Relaxed structures: HgZn5S6

In HgZn5S6, every Hg atom was replaced by Mg, Sn or Pb. Each began in the structure of HgZn5S6, and the atoms and the lattice relaxed within its symmetry.

SnZn5S6 (P3m1), unstable to distortion according to a learned potential, relaxed in PBEsol (GPAW):
{"group": "P3m1", "cell": {"a": 3.805, "c": 19.959}, "sites": [["S", "1a", 0, 0, 0.3815], ["S", "1a", 0, 0, 0.846], ["S", "1b", "1/3", "2/3", 0.0731], ["S", "1b", "1/3", "2/3", 0.6907], ["S", "1c", "2/3", "1/3", 0.227], ["S", "1c", "2/3", "1/3", 0.5364], ["Sn", "1a", 0, 0, 0.9963], ["Zn", "1a", 0, 0, 0.4998], ["Zn", "1b", "1/3", "2/3", 0.1911], ["Zn", "1b", "1/3", "2/3", 0.8085], ["Zn", "1c", "2/3", "1/3", 0.345], ["Zn", "1c", "2/3", "1/3", 0.6545]]}

PbZn5S6 (P3m1), held on the lattice of HgZn5S6, relaxed in PBEsol (GPAW):
{"group": "P3m1", "cell": {"a": 3.835, "c": 19.006}, "sites": [["Pb", "1a", 0, 0, 0.9949], ["S", "1a", 0, 0, 0.3803], ["S", "1a", 0, 0, 0.8425], ["S", "1b", "1/3", "2/3", 0.0744], ["S", "1b", "1/3", "2/3", 0.6882], ["S", "1c", "2/3", "1/3", 0.2265], ["S", "1c", "2/3", "1/3", 0.5348], ["Zn", "1a", 0, 0, 0.5015], ["Zn", "1b", "1/3", "2/3", 0.1947], ["Zn", "1b", "1/3", "2/3", 0.8088], ["Zn", "1c", "2/3", "1/3", 0.3474], ["Zn", "1c", "2/3", "1/3", 0.6558]]}
